Relaxed structures: W2TiMoTe8

In W2TiMoTe8, one Te atom in 24 (site 8 of 8) was replaced by As, Sb or Bi. All runs used one cell of 36 atoms, in which the atoms and the lattice relaxed.

W2TiMoTe8 (P3m1), relaxed in r2SCAN+rVV10:
{"group": "P3m1", "cell": {"a": 3.585, "c": 28.25}, "sites": [["Mo", "1c", "2/3", "1/3", 0.1245], ["Te", "1b", "1/3", "2/3", 0.0616], ["Te", "1b", "1/3", "2/3", 0.1875], ["Te", "1b", "1/3", "2/3", 0.5624], ["Te", "1b", "1/3", "2/3", 0.6886], ["Te", "1c", "2/3", "1/3", 0.3108], ["Te", "1c", "2/3", "1/3", 0.4389], ["Te", "1c", "2/3", "1/3", 0.8121], ["Te", "1c", "2/3", "1/3", 0.9382], ["Ti", "1b", "1/3", "2/3", 0.3748], ["W", "1b", "1/3", "2/3", 0.8751], ["W", "1c", "2/3", "1/3", 0.6255]]}

As substituting for Te (site 8 of 8) in W2TiMoTe8 (P3m1), 1 in 24, relaxed in r2SCAN+rVV10:
{"group": "P31m", "cell": {"a": 6.205, "c": 27.948}, "sites": [["As", "1a", 0, 0, 0.936], ["Mo", "1a", 0, 0, 0.1208], ["Mo", "2b", "1/3", "2/3", 0.1203], ["Te", "1a", 0, 0, 0.3088], ["Te", "1a", 0, 0, 0.4385], ["Te", "1a", 0, 0, 0.8128], ["Te", "2b", "1/3", "2/3", 0.3089], ["Te", "2b", "1/3", "2/3", 0.4385], ["Te", "2b", "1/3", "2/3", 0.8169], ["Te", "2b", "1/3", "2/3", 0.9415], ["Te", "3c", 0, 0.3316, 0.057], ["Te", "3c", 0, 0.3332, 0.5636], ["Te", "3c", 0, 0.3337, 0.6912], ["Te", "3c", 0, 0.334, 0.1843], ["Ti", "3c", 0, 0.3333, 0.3737], ["W", "1a", 0, 0, 0.6275], ["W", "2b", "1/3", "2/3", 0.6274], ["W", "3c", 0, 0.3188, 0.8798]]}

As substituting for Te (site 8 of 8) in W2TiMoTe8 (P3m1), 1 in 24, relaxed in rVV10:
{"group": "P31m", "cell": {"a": 6.296, "c": 28.043}, "sites": [["As", "1a", 0, 0, 0.9363], ["Mo", "1a", 0, 0, 0.1219], ["Mo", "2b", "1/3", "2/3", 0.1214], ["Te", "1a", 0, 0, 0.3084], ["Te", "1a", 0, 0, 0.4394], ["Te", "1a", 0, 0, 0.8111], ["Te", "2b", "1/3", "2/3", 0.3085], ["Te", "2b", "1/3", "2/3", 0.4395], ["Te", "2b", "1/3", "2/3", 0.8152], ["Te", "2b", "1/3", "2/3", 0.9417], ["Te", "3c", 0, 0.3314, 0.0572], ["Te", "3c", 0, 0.3332, 0.5621], ["Te", "3c", 0, 0.3338, 0.6915], ["Te", "3c", 0, 0.334, 0.1862], ["Ti", "3c", 0, 0.3333, 0.374], ["W", "1a", 0, 0, 0.6269], ["W", "2b", "1/3", "2/3", 0.6268], ["W", "3c", 0, 0.319, 0.879]]}

Sb substituting for Te (site 8 of 8) in W2TiMoTe8 (P3m1), 1 in 24, relaxed in r2SCAN+rVV10:
{"group": "P31m", "cell": {"a": 6.223, "c": 27.915}, "sites": [["Mo", "1a", 0, 0, 0.1211], ["Mo", "2b", "1/3", "2/3", 0.1208], ["Sb", "1a", 0, 0, 0.9418], ["Te", "1a", 0, 0, 0.3092], ["Te", "1a", 0, 0, 0.4387], ["Te", "1a", 0, 0, 0.814], ["Te", "2b", "1/3", "2/3", 0.3092], ["Te", "2b", "1/3", "2/3", 0.4387], ["Te", "2b", "1/3", "2/3", 0.8135], ["Te", "2b", "1/3", "2/3", 0.9403], ["Te", "3c", 0, 0.3318, 0.0576], ["Te", "3c", 0, 0.3333, 0.6914], ["Te", "3c", 0, 0.3333, 0.564], ["Te", "3c", 0, 0.3338, 0.1846], ["Ti", "3c", 0, 0.3333, 0.374], ["W", "1a", 0, 0, 0.6278], ["W", "2b", "1/3", "2/3", 0.6278], ["W", "3c", 0, 0.3325, 0.8773]]}

Sb substituting for Te (site 8 of 8) in W2TiMoTe8 (P3m1), 1 in 24, relaxed in rVV10:
{"group": "P31m", "cell": {"a": 6.316, "c": 28.032}, "sites": [["Mo", "1a", 0, 0, 0.1225], ["Mo", "2b", "1/3", "2/3", 0.1221], ["Sb", "1a", 0, 0, 0.9416], ["Te", "1a", 0, 0, 0.3089], ["Te", "1a", 0, 0, 0.4396], ["Te", "1a", 0, 0, 0.8127], ["Te", "2b", "1/3", "2/3", 0.3089], ["Te", "2b", "1/3", "2/3", 0.4396], ["Te", "2b", "1/3", "2/3", 0.8117], ["Te", "2b", "1/3", "2/3", 0.9407], ["Te", "3c", 0, 0.3318, 0.0581], ["Te", "3c", 0, 0.3331, 0.6914], ["Te", "3c", 0, 0.3334, 0.5622], ["Te", "3c", 0, 0.3338, 0.1868], ["Ti", "3c", 0, 0.3333, 0.3743], ["W", "1a", 0, 0, 0.6269], ["W", "2b", "1/3", "2/3", 0.6269], ["W", "3c", 0, 0.3345, 0.8765]]}

Bi substituting for Te (site 8 of 8) in W2TiMoTe8 (P3m1), 1 in 24, relaxed in r2SCAN+rVV10:
{"group": "P31m", "cell": {"a": 6.23, "c": 27.946}, "sites": [["Bi", "1a", 0, 0, 0.9426], ["Mo", "1a", 0, 0, 0.1219], ["Mo", "2b", "1/3", "2/3", 0.1217], ["Te", "1a", 0, 0, 0.3099], ["Te", "1a", 0, 0, 0.4391], ["Te", "1a", 0, 0, 0.8151], ["Te", "2b", "1/3", "2/3", 0.3099], ["Te", "2b", "1/3", "2/3", 0.4391], ["Te", "2b", "1/3", "2/3", 0.8107], ["Te", "2b", "1/3", "2/3", 0.9392], ["Te", "3c", 0, 0.3325, 0.0586], ["Te", "3c", 0, 0.3328, 0.6912], ["Te", "3c", 0, 0.3335, 0.5641], ["Te", "3c", 0, 0.3336, 0.1854], ["Ti", "3c", 0, 0.3333, 0.3745], ["W", "1a", 0, 0, 0.6278], ["W", "2b", "1/3", "2/3", 0.6279], ["W", "3c", 0, 0.344, 0.8751]]}

Bi substituting for Te (site 8 of 8) in W2TiMoTe8 (P3m1), 1 in 24, relaxed in rVV10:
{"group": "P31m", "cell": {"a": 6.32, "c": 28.089}, "sites": [["Bi", "1a", 0, 0, 0.9447], ["Mo", "1a", 0, 0, 0.1232], ["Mo", "2b", "1/3", "2/3", 0.1231], ["Te", "1a", 0, 0, 0.3095], ["Te", "1a", 0, 0, 0.4398], ["Te", "1a", 0, 0, 0.8125], ["Te", "2b", "1/3", "2/3", 0.3095], ["Te", "2b", "1/3", "2/3", 0.4398], ["Te", "2b", "1/3", "2/3", 0.8101], ["Te", "2b", "1/3", "2/3", 0.9392], ["Te", "3c", 0, 0.3329, 0.0591], ["Te", "3c", 0, 0.333, 0.6909], ["Te", "3c", 0, 0.3334, 0.1876], ["Te", "3c", 0, 0.3335, 0.562], ["Ti", "3c", 0, 0.3333, 0.3746], ["W", "1a", 0, 0, 0.6266], ["W", "2b", "1/3", "2/3", 0.6266], ["W", "3c", 0, 0.3379, 0.8747]]}
